Be2SiGeP3Sb (P1)

This crystal was modelled from Be2Ge2P3As (C2) by replacing As by Sb, then replacing 50% of the Ge by Si in an ordered pattern.

The geometry is from HSE06 (our DFT code, 420 eV cutoff). Values from r2SCAN (our DFT code) and PBEsol+SOC (our DFT code) follow a separate relaxation.

Computing times, on virtual CPUs of a shared AMD EPYC server
Method | k-points | One run
HSE06 (our DFT code) | 5×5×5 | 2 min on 2 CPUs
r2SCAN (our DFT code) | 5×5×5 | 76 s on 1 CPU
PBEsol+SOC (our DFT code) | 5×5×5 | 1.8 min on 1 CPU
SCAN+rVV10 (VASP) | 5×5×5 | not given
SCAN (VASP) | 5×5×5 | not given
r2SCANh (VASP) | 3×3×3 | not given
One run is the wall time to compute the 8-atom cell from scratch, at fixed geometry with those k-points, plus any analysis of its bands, orbitals and charges, which differs between methods. Semilocal runs correct the energies, forces and stresses of r2SCANh (VASP) for a coarse k-mesh, and a single run's time leaves them out.

The formation energy's elemental references include orthorhombic P.

Property | HSE06 | r2SCAN | PBEsol+SOC
Band gap (eV) | 1.03 | 0.63 | 0.23
Formation energy (eV/atom) | −0.251 | −0.244 | −0.189
Volume per atom (Å³) | 18.67 | 18.81 | 18.53
Harmonic-mean electron mass (m_e) | n/a | 0.285 | n/a
Harmonic-mean hole mass (m_e) | n/a | 0.24 | n/a

In HSE06 the gap is indirect.

At 0 K, HSE06 finds no imaginary vibration at the zone centre.

data_Be2SiGeP3Sb
_symmetry_space_group_name_H-M 'P1'
_symmetry_Int_Tables_number 1
_cell_length_a 5.308
_cell_length_b 5.315
_cell_length_c 6.476
_cell_angle_alpha 66.04
_cell_angle_beta 65.9
_cell_angle_gamma 89.94
loop_
_atom_site_label
_atom_site_fract_x
_atom_site_fract_y
_atom_site_fract_z
Be1 0.8791 0.1397 0.2667
Be2 0.1469 0.8619 0.7318
P1 0.2159 0.5042 0.0048
P2 0.4882 0.2354 0.4947
P3 0.9993 0.7678 0.4961
Si1 0.3423 0.6026 0.2615
Ge1 0.6038 0.3963 0.7402
Sb1 0.7701 0.9922 0.0042

Be has 3 P at 2.16 to 2.22 and 1 Sb at 2.39 Å; Si has 3 P at 2.26 to 2.29 and 1 Sb at 2.52 Å; Ge has 3 P at 2.33 to 2.36 and 1 Sb at 2.56 Å.